Computed properties of LiAg3Br4 (C2/m)

The starting structure is that of AgBr (Fm-3m), with 1/4 of the Ag replaced by Li in one ordered arrangement.

PBE: plane-wave DFT (GPAW), gave the structure
PBE0@PBE: hybrid DFT (GPAW), at the PBE geometry
PET-MAD-S 1.6: machine-learned potential, relaxed for itself

Computing times, on virtual CPUs of a shared server
Method | k-points | One run
PBE (GPAW) | 7×7×4 | 4.4 min on 2 CPUs
PBE0@PBE (GPAW) | 4×4×2 | 7.6 min on 2 CPUs
PET-MAD-S 1.6 | n/a | under 1 s on 1 CPU
One run is the wall time to compute the 8-atom cell from scratch, at fixed geometry with those k-points, plus any analysis of its bands, orbitals and charges, which differs between methods.

The formation energy's elemental references include the Br2 molecule.

Band gap (eV): PBE gives 1.23, PBE0@PBE gives 3.25
Formation energy (eV/atom): PBE gives −0.682, PET-MAD-S 1.6 gives −0.866
Volume per atom (Å³): PBE gives 24.21, PET-MAD-S 1.6 gives 23.42
Bulk modulus (GPa): PBE gives 34, PET-MAD-S 1.6 gives 40
Harmonic-mean electron mass (m_e): PBE gives 0.230
Shear modulus (GPa): PBE gives 9, PET-MAD-S 1.6 gives 12
Highest TO phonon at Γ (cm⁻¹): PBE gives 187, PET-MAD-S 1.6 gives 223

In PBE the gap is nearly direct; the valence edge is mainly Br p and Ag d; the conduction edge is mainly Ag s and Br s.

At 0 K, PBE finds no imaginary vibration at the zone centre.

The crystal is monoclinic (C2/m). Its primitive cell in POSCAR format:
LiAg3Br4
1.0
6.7802 -2.0426 0.0037
6.7802 2.0426 0.0037
-1.229 0 6.993
Li Br Ag
1 4 3
Direct
0.5 0.5 0.5
0.119 0.119 0.3809
0.3753 0.3753 0.132
0.6247 0.6247 0.868
0.881 0.881 0.6191
0 0 0
0.2529 0.2529 0.7487
0.7471 0.7471 0.2513

Li has 6 Br at 2.82 to 2.86 Å; Ag has 6 Br at 2.90 to 2.93 Å.